Relaxed structures: CaNiAl

Films of CaNiAl with (010) faces were cut to different thicknesses. Each has the bulk's composition, and bare surfaces. Indices refer to the conventional cell of the ordered crystal (Pbcm). The in-plane lattice was held at the bulk's, and all atoms relaxed.

CaNiAl (Pbcm), relaxed in PBEsol:
{"group": "Pbcm", "cell": {"a": 5.561, "b": 7.474, "c": 5.394}, "sites": [["Al", "4c", 0.3977, 0.75, 0], ["Ca", "4d", 0.1352, 0.0986, 0.25], ["Ni", "4d", 0.386, 0.0209, 0.75]]}

The (010) surface of CaNiAl (Pbcm), 3.7 Å film, relaxed in r2SCAN:
6
Lattice="5.3946 0 0 0 5.6081 0 0 0 16.4366" pbc="T T F"
Ca 4.046 4.849 6.629
Ni 1.349 3.73 7.596
Al 0 1.943 8.218
Al 2.697 1.943 8.218
Ni 4.046 3.73 8.841
Ca 1.349 4.849 9.807

The (010) surface of CaNiAl (Pbcm), 3.7 Å film, relaxed in PBEsol:
6
Lattice="5.3939 0 0 0 5.5606 0 0 0 16.4366" pbc="T T F"
Ca 4.045 4.8 6.649
Ni 1.348 3.713 7.577
Al 0 1.918 8.218
Al 2.697 1.918 8.218
Ni 4.045 3.713 8.859
Ca 1.348 4.8 9.788

The (010) surface of CaNiAl (Pbcm), 7.5 Å film, relaxed in r2SCAN:
12
Lattice="5.3946 0 0 0 5.6081 0 0 0 20.1856" pbc="T T F"
Ni 1.349 3.35 6.834
Ca 4.046 4.807 6.939
Al 2.706 2.181 8.305
Al 5.386 2.181 8.305
Ca 1.349 4.863 9.26
Ni 4.046 3.486 9.858
Ni 1.349 2.122 10.328
Ca 4.046 0.745 10.926
Al 0.009 3.427 11.88
Al 2.688 3.427 11.88
Ca 1.349 0.801 13.246
Ni 4.046 2.258 13.351

The (010) surface of CaNiAl (Pbcm), 7.5 Å film, relaxed in PBEsol:
12
Lattice="5.3939 0 0 0 5.5606 0 0 0 20.1856" pbc="T T F"
Ni 1.348 3.407 6.896
Ca 4.045 4.771 6.997
Al 2.7 2.152 8.311
Al 5.391 2.152 8.311
Ca 1.348 4.822 9.291
Ni 4.045 3.473 9.844
Ni 1.348 2.087 10.341
Ca 4.045 0.738 10.895
Al 0.003 3.409 11.875
Al 2.694 3.409 11.875
Ca 1.348 0.79 13.189
Ni 4.045 2.153 13.29

The (010) surface of CaNiAl (Pbcm), 11.2 Å film, relaxed in r2SCAN:
18
Lattice="5.3946 0 0 0 5.6081 0 0 0 23.9346" pbc="T T F"
Ni 1.349 3.387 6.785
Ca 4.046 4.841 6.868
Al 2.721 2.223 8.252
Al 5.371 2.223 8.252
Ca 1.349 4.874 9.234
Ni 4.046 3.462 9.91
Ni 1.349 2.201 10.265
Ca 4.046 0.756 10.813
Al 0 3.378 11.967
Al 2.697 3.378 11.967
Ca 1.349 0.756 13.121
Ni 4.046 2.201 13.67
Ni 1.349 3.462 14.025
Ca 4.046 4.874 14.7
Al 0.024 2.223 15.682
Al 2.673 2.223 15.682
Ni 4.046 3.387 17.15
Ca 1.349 4.841 17.066

The (010) surface of CaNiAl (Pbcm), 11.2 Å film, relaxed in PBEsol:
18
Lattice="5.3939 0 0 0 5.5606 0 0 0 23.9346" pbc="T T F"
Ni 1.348 3.444 6.877
Ca 4.045 4.794 6.961
Al 2.714 2.183 8.282
Al 5.377 2.183 8.282
Ca 1.348 4.825 9.296
Ni 4.045 3.444 9.912
Ni 1.348 2.147 10.295
Ca 4.045 0.745 10.828
Al 0 3.349 11.967
Al 2.697 3.349 11.967
Ca 1.348 0.745 13.107
Ni 4.045 2.147 13.64
Ni 1.348 3.444 14.022
Ca 4.045 4.825 14.639
Al 0.017 2.183 15.653
Al 2.68 2.183 15.653
Ca 1.348 4.794 16.973
Ni 4.045 3.444 17.058

The (010) surface of CaNiAl (Pbcm), 15.0 Å film, relaxed in r2SCAN:
24
Lattice="5.3946 0 0 0 5.6081 0 0 0 27.6836" pbc="T T F"
Ni 1.349 3.419 6.784
Ca 4.046 4.873 6.871
Al 2.719 2.248 8.252
Al 5.373 2.248 8.252
Ca 1.349 4.902 9.227
Ni 4.046 3.508 9.89
Ni 1.349 2.207 10.255
Ca 4.046 0.785 10.791
Al 2.702 3.392 11.943
Al 5.389 3.392 11.943
Ca 1.349 0.767 13.088
Ni 4.046 2.196 13.69
Ni 1.349 3.412 13.994
Ca 4.046 4.841 14.595
Al 0.005 2.216 15.74
Al 2.692 2.216 15.74
Ca 1.349 4.823 16.893
Ni 4.046 3.402 17.428
Ni 1.349 2.1 17.794
Ca 4.046 0.706 18.457
Al 0.022 3.36 19.432
Al 2.676 3.36 19.432
Ca 1.349 0.735 20.813
Ni 4.046 2.189 20.899

The (010) surface of CaNiAl (Pbcm), 15.0 Å film, relaxed in PBEsol:
24
Lattice="5.3939 0 0 0 5.5606 0 0 0 27.6836" pbc="T T F"
Ni 1.348 3.463 6.9
Ca 4.045 4.807 6.983
Al 2.711 2.191 8.301
Al 5.38 2.191 8.301
Ca 1.348 4.838 9.311
Ni 4.045 3.469 9.915
Ni 1.348 2.141 10.308
Ca 4.045 0.761 10.833
Al 2.702 3.357 11.964
Al 5.388 3.357 11.964
Ca 1.348 0.753 13.1
Ni 4.045 2.153 13.681
Ni 1.348 3.407 14.002
Ca 4.045 4.807 14.583
Al 0.006 2.204 15.719
Al 2.691 2.204 15.719
Ca 1.348 4.8 16.851
Ni 4.045 3.419 17.375
Ni 1.348 2.092 17.769
Ca 4.045 0.723 18.372
Al 0.014 3.37 19.382
Al 2.683 3.37 19.382
Ca 1.348 0.753 20.7
Ni 4.045 2.097 20.783
